Hexagonal Ti6Ga2As from first principles

The starting structure is a calculated one from the Alexandria database (agm003500942).

r2SCAN: meta-GGA DFT (our DFT code), gave the structure
HSE06: hybrid DFT (our DFT code), at the r2SCAN geometry
PBEsol: plane-wave DFT (our DFT code), relaxed for itself

Computing times, on virtual CPUs of a shared AMD EPYC server
Method | k-points | One run
r2SCAN (our DFT code) | 5×5×9 | 51 s on 1 CPU
PBEsol (our DFT code) | 5×5×9 | 22 s on 1 CPU
rSCAN (VASP) | 5×5×9 | not given
OFR2 (VASP) | 5×5×9 | not given
HSE06 (our DFT code) | 5×5×9 | 80 s on 6 CPUs
HSE12s (our DFT code) | 5×5×9 | 65 s on 6 CPUs
One run is the wall time to compute the 9-atom cell from scratch, at fixed geometry with those k-points, plus any analysis of its bands, orbitals and charges, which differs between methods.

The resistivity is only the part that phonons cause in a perfect, ordered crystal, by the Boltzmann equation with harmonic phonons and no thermal expansion. In tests, half of 74 compounds measured 1.1 to 2 times r2SCAN's value, or 1.2 to 2.1 times PBEsol's, in part from their defects. A quarter measured more, carbides often several times as much, and a few about a third less than was computed. The mean over directions is the inverse of the mean conductivity, and is near a polycrystal's value. HSE06 tends to make a metal's bands too wide and its moments too large, so a GGA is often nearer to measurement. The density of states is a broadened average over interpolated bands, and can be 20% or more from the value at the Fermi level itself.

The crystal is hexagonal (P-62m). Its primitive cell in POSCAR format:
Ti6Ga2As
1.0
7.0142 0 0
-3.5071 6.0745 0
0 0 3.4468
Ti Ga As
6 2 1
Direct
0.2639 0 0
0.7361 0.7361 0
0 0.2639 0
0.6037 0 0.5
0.3963 0.3963 0.5
0 0.6037 0.5
0.3333 0.6667 0
0.6667 0.3333 0
0 0 0.5

Property | r2SCAN | HSE06 | PBEsol
Formation energy (eV/atom) | −0.630 | n/a | −0.604
Volume per atom (Å³) | 16.32 | n/a | 15.94
Resistivity from phonons at 300 K (mean over directions), in μΩ cm | 48.1 | n/a | 49.7
Bulk modulus (GPa) | n/a | n/a | 137
Density of states at E_F (states/eV per atom) | 0.74 | 0.53 | 0.80

It has no band gap in r2SCAN, and the states at the Fermi level are mainly Ti d. It has none in HSE06 or HSE12s either.

At 0 K, r2SCAN finds no imaginary vibration in a supercell of 144 atoms.